Relaxed structures: BrI

Biaxial strain was applied to BrI in the (001) plane. Positive strain is tensile. The atoms and the rest of the lattice relaxed, so that the only stress is the imposed one.

BrI (Cmcm), relaxed in HSE06+D3 (VASP):
{"group": "Cmcm", "cell": {"a": 7.464, "b": 5.304, "c": 8.497}, "sites": [["Br", "4a", 0, 0, 0], ["I", "4c", 0, 0.3182, 0.25]]}

BrI (Cmcm), relaxed in optPBE-vdW (VASP) (doubtful: it relaxed to a cell whose proportions differ from the given one's by over 8%):
{"group": "Cmcm", "cell": {"a": 7.214, "b": 4.958, "c": 8.779}, "sites": [["Br", "4a", 0, 0, 0], ["I", "4c", 0, 0.3491, 0.25]]}

BrI (Cmcm), -1% biaxial strain in the (001) plane, relaxed in HSE06+D3 (VASP):
{"group": "Cmcm", "cell": {"a": 7.394, "b": 5.245, "c": 8.557}, "sites": [["Br", "4a", 0, 0, 0], ["I", "4c", 0, 0.3181, 0.25]]}

BrI (Cmcm), -1% biaxial strain in the (001) plane, relaxed in rev-vdW-DF2 (VASP) (doubtful: it relaxed to a cell whose proportions differ from the given one's by over 8%):
{"group": "Cmcm", "cell": {"a": 6.897, "b": 4.658, "c": 8.844}, "sites": [["Br", "4a", 0, 0, 0], ["I", "4c", 0, 0.3601, 0.25]]}

BrI (Cmcm), -1% biaxial strain in the (001) plane, relaxed in r2SCAN+D3(BJ) (VASP):
{"group": "Cmcm", "cell": {"a": 6.946, "b": 4.936, "c": 8.602}, "sites": [["Br", "4a", 0, 0, 0], ["I", "4c", 0, 0.3457, 0.25]]}

BrI (Cmcm), -1% biaxial strain in the (001) plane, relaxed in optPBE-vdW (VASP) (doubtful: it relaxed to a cell whose proportions differ from the given one's by over 8%):
{"group": "Cmcm", "cell": {"a": 7.141, "b": 4.919, "c": 8.837}, "sites": [["Br", "4a", 0, 0, 0], ["I", "4c", 0, 0.3481, 0.25]]}

BrI (Cmcm), -2% biaxial strain in the (001) plane, relaxed in HSE06+D3 (VASP):
{"group": "Cmcm", "cell": {"a": 7.319, "b": 5.192, "c": 8.612}, "sites": [["Br", "4a", 0, 0, 0], ["I", "4c", 0, 0.318, 0.25]]}

BrI (Cmcm), -2% biaxial strain in the (001) plane, relaxed in rev-vdW-DF2 (VASP) (doubtful: it relaxed to a cell whose proportions differ from the given one's by over 8%):
{"group": "Cmcm", "cell": {"a": 6.827, "b": 4.611, "c": 8.907}, "sites": [["Br", "4a", 0, 0, 0], ["I", "4c", 0, 0.3594, 0.25]]}

BrI (Cmcm), -2% biaxial strain in the (001) plane, relaxed in r2SCAN+D3(BJ) (VASP):
{"group": "Cmcm", "cell": {"a": 6.876, "b": 4.886, "c": 8.68}, "sites": [["Br", "4a", 0, 0, 0], ["I", "4c", 0, 0.3441, 0.25]]}

BrI (Cmcm), -2% biaxial strain in the (001) plane, relaxed in optPBE-vdW (VASP) (doubtful: it relaxed to a cell whose proportions differ from the given one's by over 8%):
{"group": "Cmcm", "cell": {"a": 7.069, "b": 4.869, "c": 8.904}, "sites": [["Br", "4a", 0, 0, 0], ["I", "4c", 0, 0.3471, 0.25]]}

BrI (Cmcm), -3% biaxial strain in the (001) plane, relaxed in HSE06+D3 (VASP):
{"group": "Cmcm", "cell": {"a": 7.245, "b": 5.139, "c": 8.662}, "sites": [["Br", "4a", 0, 0, 0], ["I", "4c", 0, 0.3181, 0.25]]}

BrI (Cmcm), -3% biaxial strain in the (001) plane, relaxed in rev-vdW-DF2 (VASP) (doubtful: it relaxed to a cell whose proportions differ from the given one's by over 8%):
{"group": "Cmcm", "cell": {"a": 6.757, "b": 4.564, "c": 8.968}, "sites": [["Br", "4a", 0, 0, 0], ["I", "4c", 0, 0.3586, 0.25]]}

BrI (Cmcm), -3% biaxial strain in the (001) plane, relaxed in r2SCAN+D3(BJ) (VASP):
{"group": "Cmcm", "cell": {"a": 6.806, "b": 4.836, "c": 8.759}, "sites": [["Br", "4a", 0, 0, 0], ["I", "4c", 0, 0.3424, 0.25]]}

BrI (Cmcm), -3% biaxial strain in the (001) plane, relaxed in optPBE-vdW (VASP) (doubtful: it relaxed to a cell whose proportions differ from the given one's by over 8%):
{"group": "Cmcm", "cell": {"a": 6.996, "b": 4.82, "c": 8.975}, "sites": [["Br", "4a", 0, 0, 0], ["I", "4c", 0, 0.3459, 0.25]]}

BrI (Cmcm), -3% biaxial strain in the (001) plane, other dimensions held, relaxed in HSE06+D3 (VASP):
{"group": "Cmcm", "cell": {"a": 7.245, "b": 5.139, "c": 8.5}, "sites": [["Br", "4a", 0, 0, 0], ["I", "4c", 0, 0.3274, 0.25]]}

BrI (Cmcm), -3% biaxial strain in the (001) plane, other dimensions held, relaxed in rev-vdW-DF2 (VASP) (doubtful: it relaxed to a cell whose proportions differ from the given one's by over 8%):
{"group": "Cmcm", "cell": {"a": 6.757, "b": 4.564, "c": 8.779}, "sites": [["Br", "4a", 0, 0, 0], ["I", "4c", 0, 0.3707, 0.25]]}

BrI (Cmcm), -3% biaxial strain in the (001) plane, other dimensions held, relaxed in r2SCAN+D3(BJ) (VASP):
{"group": "Cmcm", "cell": {"a": 6.806, "b": 4.836, "c": 8.521}, "sites": [["Br", "4a", 0, 0, 0], ["I", "4c", 0, 0.3563, 0.25]]}

BrI (Cmcm), -3% biaxial strain in the (001) plane, other dimensions held, relaxed in optPBE-vdW (VASP) (doubtful: it relaxed to a cell whose proportions differ from the given one's by over 8%):
{"group": "Cmcm", "cell": {"a": 6.996, "b": 4.82, "c": 8.767}, "sites": [["Br", "4a", 0, 0, 0], ["I", "4c", 0, 0.3583, 0.25]]}
